Relaxed structures: Ti2Ag

The amount of Na in Ti2Ag was varied, by putting it in place of one Ag atom in cells of 27 and 15 atoms. In each cell the atoms and the lattice relaxed.

Ti2Ag (I4/mmm), relaxed in r2SCAN:
{"group": "I4/mmm", "cell": {"a": 2.93, "c": 11.938}, "sites": [["Ag", "2a", 0, 0, 0], ["Ti", "4e", 0, 0, 0.3281]]}

Na substituting for Ag in Ti2Ag (I4/mmm), 11.1% Na, relaxed in r2SCAN:
{"group": "I4/mmm", "cell": {"a": 8.743, "c": 12.203}, "sites": [["Ag", "8h", 0.1689, 0.1689, 0.5], ["Ag", "8i", 0, 0.3336, 0], ["Na", "2a", 0, 0, 0], ["Ti", "4e", 0, 0, 0.3294], ["Ti", "16m", 0.1677, 0.1677, 0.1764], ["Ti", "16n", 0, 0.3342, 0.329]]}

Na substituting for Ag in Ti2Ag (I4/mmm), 11.1% Na, relaxed in PBEsol:
{"group": "I4/mmm", "cell": {"a": 8.623, "c": 12.183}, "sites": [["Ag", "8h", 0.1687, 0.1687, 0.5], ["Ag", "8i", 0, 0.3339, 0], ["Na", "2a", 0, 0, 0], ["Ti", "4e", 0, 0, 0.3297], ["Ti", "16m", 0.1678, 0.1678, 0.1762], ["Ti", "16n", 0, 0.3341, 0.329]]}

Na substituting for Ag in Ti2Ag (I4/mmm), 11.1% Na, relaxed in r2SCAN+SOC:
{"group": "I4/mmm", "cell": {"a": 8.749, "c": 12.18}, "sites": [["Ag", "8h", 0.169, 0.169, 0.5], ["Ag", "8i", 0, 0.3336, 0], ["Na", "2a", 0, 0, 0], ["Ti", "4e", 0, 0, 0.3295], ["Ti", "16m", 0.1677, 0.1677, 0.1764], ["Ti", "16n", 0, 0.3343, 0.3292]]}

Na substituting for Ag in Ti2Ag (I4/mmm), 11.1% Na, relaxed in HSE06:
{"group": "I4/mmm", "cell": {"a": 8.769, "c": 12.173}, "sites": [["Ag", "8h", 0.1691, 0.1691, 0.5], ["Ag", "8i", 0, 0.3336, 0], ["Na", "2a", 0, 0, 0], ["Ti", "4e", 0, 0, 0.3281], ["Ti", "16m", 0.1673, 0.1673, 0.178], ["Ti", "16n", 0, 0.3342, 0.3276]]}

Na substituting for Ag in Ti2Ag (I4/mmm), 20% Na, relaxed in r2SCAN:
{"group": "I4/m", "cell": {"a": 6.465, "c": 12.546}, "sites": [["Ag", "8h", 0.0888, 0.2986, 0.5], ["Na", "2a", 0, 0, 0], ["Ti", "4e", 0, 0, 0.3207], ["Ti", "16i", 0.1043, 0.3056, 0.1741]]}

Na substituting for Ag in Ti2Ag (I4/mmm), 20% Na, relaxed in PBEsol:
{"group": "I4/m", "cell": {"a": 6.397, "c": 12.444}, "sites": [["Ag", "8h", 0.0887, 0.2987, 0.5], ["Na", "2a", 0, 0, 0], ["Ti", "4e", 0, 0, 0.3222], ["Ti", "16i", 0.1041, 0.3053, 0.174]]}

Na substituting for Ag in Ti2Ag (I4/mmm), 20% Na, relaxed in r2SCAN+SOC:
{"group": "I4/m", "cell": {"a": 6.472, "c": 12.512}, "sites": [["Ag", "8h", 0.0888, 0.2985, 0.5], ["Na", "2a", 0, 0, 0], ["Ti", "4e", 0, 0, 0.321], ["Ti", "16i", 0.1043, 0.3055, 0.174]]}

Na substituting for Ag in Ti2Ag (I4/mmm), 20% Na, relaxed in HSE06:
{"group": "I4/m", "cell": {"a": 6.485, "c": 12.532}, "sites": [["Ag", "8h", 0.0884, 0.2986, 0.5], ["Na", "2a", 0, 0, 0], ["Ti", "4e", 0, 0, 0.3193], ["Ti", "16i", 0.1039, 0.3049, 0.1757]]}

Na substituting for Ag in Ti2Ag (I4/mmm), 20% Na, relaxed in HISS:
{"group": "I4/m", "cell": {"a": 6.468, "c": 12.54}, "sites": [["Ag", "8h", 0.0881, 0.2985, 0.5], ["Na", "2a", 0, 0, 0], ["Ti", "4e", 0, 0, 0.3187], ["Ti", "16i", 0.1042, 0.305, 0.176]]}
